Trigonal Ga3Al3P5As from first principles

Ga3Al3P5As was derived from In3Al3P5As (P3m1; itself made from InP by substitution) by replacing In by Ga.

Structure relaxed by PBEsol in the program VASP. Also run on that structure: the hybrid HSE06 (VASP). Relaxed separately: the machine-learned potential MACE-MPA-0.

Computing times, on virtual CPUs of a shared server
Method | k-points | One run
PBEsol (VASP) | 9×9×2 | 4.8 min on 1 CPU
HSE06 (VASP) | 5×5×1 | 14 min on 4 CPUs
MACE-MPA-0 | n/a | under 1 s on 1 CPU
One run is the wall time to compute the 12-atom cell from scratch, at fixed geometry with those k-points, plus any analysis of its bands, orbitals and charges, which differs between methods.

The formation energy's elemental references include orthorhombic P.

Property | Method and value
Band gap (eV) | PBEsol gives 1.06, HSE06 gives 1.87
Formation energy (eV/atom) | PBEsol gives −0.461, MACE-MPA-0 gives −0.509
Volume per atom (Å³) | PBEsol gives 20.68, MACE-MPA-0 gives 21.33
Bulk modulus (GPa) | MACE-MPA-0 gives 86
Harmonic-mean electron mass (m_e) | PBEsol gives 0.367
Harmonic-mean hole mass (m_e) | PBEsol gives 0.26

In PBEsol the gap is indirect.

At 0 K, MACE-MPA-0 finds no imaginary vibration in a supercell of 48 atoms.

data_Ga3Al3P5As
_symmetry_space_group_name_H-M 'P3m1'
_symmetry_Int_Tables_number 156
_cell_length_a 3.872
_cell_length_b 3.872
_cell_length_c 19.121
_cell_angle_alpha 90
_cell_angle_beta 90
_cell_angle_gamma 120
loop_
_atom_site_label
_atom_site_fract_x
_atom_site_fract_y
_atom_site_fract_z
Al1 0.3333 0.6667 0.1671
Al2 0.6667 0.3333 0.3326
Al3 0.6667 0.3333 0.6625
P1 0.3333 0.6667 0.2914
P2 0.6667 0.3333 0.1261
P3 0.3333 0.6667 0.6219
P4 0.6667 0.3333 0.4569
P5 0.3333 0.6667 0.9615
As1 0.6667 0.3333 0.7913
Ga1 0.6667 0.3333 0.0023
Ga2 0.3333 0.6667 0.4981
Ga3 0.3333 0.6667 0.8381